Relaxed structures: PbS2

In PbS2, every Pb atom was replaced by Ti, Zr or Pt. Each began in the structure of PbS2, and the atoms and the lattice relaxed within its symmetry.

PbS2 (P63mc), relaxed in LDA (GPAW) (doubtful: it relaxed to a cell whose proportions differ from the given one's by over 8%):
{"group": "P6_3mc", "cell": {"a": 3.811, "c": 10.507}, "sites": [["Pb", "2b", "1/3", "2/3", 0.9988], ["S", "2a", 0, 0, 0.1479], ["S", "2b", "1/3", "2/3", 0.3534]]}

TiS2 (P63mc), relaxed in r2SCAN+rVV10 (VASP):
{"group": "P6_3mc", "cell": {"a": 3.414, "c": 11.656}, "sites": [["S", "2a", 0, 0, 0.1207], ["S", "2b", "1/3", "2/3", 0.3795], ["Ti", "2b", "1/3", "2/3", 0.9998]]}

TiS2 (P63mc), relaxed in LDA (GPAW):
{"group": "P6_3mc", "cell": {"a": 3.311, "c": 11.235}, "sites": [["S", "2a", 0, 0, 0.1273], ["S", "2b", "1/3", "2/3", 0.3731], ["Ti", "2b", "1/3", "2/3", 0.9995]]}

ZrS2 (P63mc), relaxed in r2SCAN+rVV10 (VASP):
{"group": "P6_3mc", "cell": {"a": 3.677, "c": 11.84}, "sites": [["S", "2a", 0, 0, 0.1218], ["S", "2b", "1/3", "2/3", 0.3783], ["Zr", "2b", "1/3", "2/3", 0]]}

ZrS2 (P63mc), relaxed in LDA (GPAW):
{"group": "P6_3mc", "cell": {"a": 3.596, "c": 11.433}, "sites": [["S", "2a", 0, 0, 0.1264], ["S", "2b", "1/3", "2/3", 0.3738], ["Zr", "2b", "1/3", "2/3", 0.9999]]}

PtS2 (P63mc), relaxed in r2SCAN+rVV10 (VASP):
{"group": "P6_3mc", "cell": {"a": 3.54, "c": 10.683}, "sites": [["Pt", "2b", "1/3", "2/3", 0.9998], ["S", "2a", 0, 0, 0.1158], ["S", "2b", "1/3", "2/3", 0.3843]]}

PtS2 (P63mc), relaxed in rev-vdW-DF2 (VASP):
{"group": "P6_3mc", "cell": {"a": 3.562, "c": 10.472}, "sites": [["Pt", "2b", "1/3", "2/3", 0.9998], ["S", "2a", 0, 0, 0.1183], ["S", "2b", "1/3", "2/3", 0.3819]]}

PtS2 (P63mc), relaxed in LDA (GPAW):
{"group": "P6_3mc", "cell": {"a": 3.527, "c": 10.036}, "sites": [["Pt", "2b", "1/3", "2/3", 0.9998], ["S", "2a", 0, 0, 0.1201], ["S", "2b", "1/3", "2/3", 0.3801]]}

PtS2 (P63mc), held on the lattice of PbS2, relaxed in r2SCAN+rVV10 (VASP):
{"group": "P6_3mc", "cell": {"a": 3.824, "c": 11.491}, "sites": [["Pt", "2b", "1/3", "2/3", 0], ["S", "2a", 0, 0, 0.0956], ["S", "2b", "1/3", "2/3", 0.4044]]}

PtS2 (P63mc), held on the lattice of PbS2, relaxed in rev-vdW-DF2 (VASP):
{"group": "P6_3mc", "cell": {"a": 3.887, "c": 10.854}, "sites": [["Pt", "2b", "1/3", "2/3", 0], ["S", "2a", 0, 0, 0.0993], ["S", "2b", "1/3", "2/3", 0.4008]]}

PtS2 (P63mc), held on the lattice of PbS2, relaxed in LDA (GPAW) (doubtful: it relaxed to a cell whose proportions differ from the given one's by over 8%):
{"group": "P6_3mc", "cell": {"a": 3.81, "c": 10.508}, "sites": [["Pt", "2b", "1/3", "2/3", 0], ["S", "2a", 0, 0, 0.1001], ["S", "2b", "1/3", "2/3", 0.3999]]}
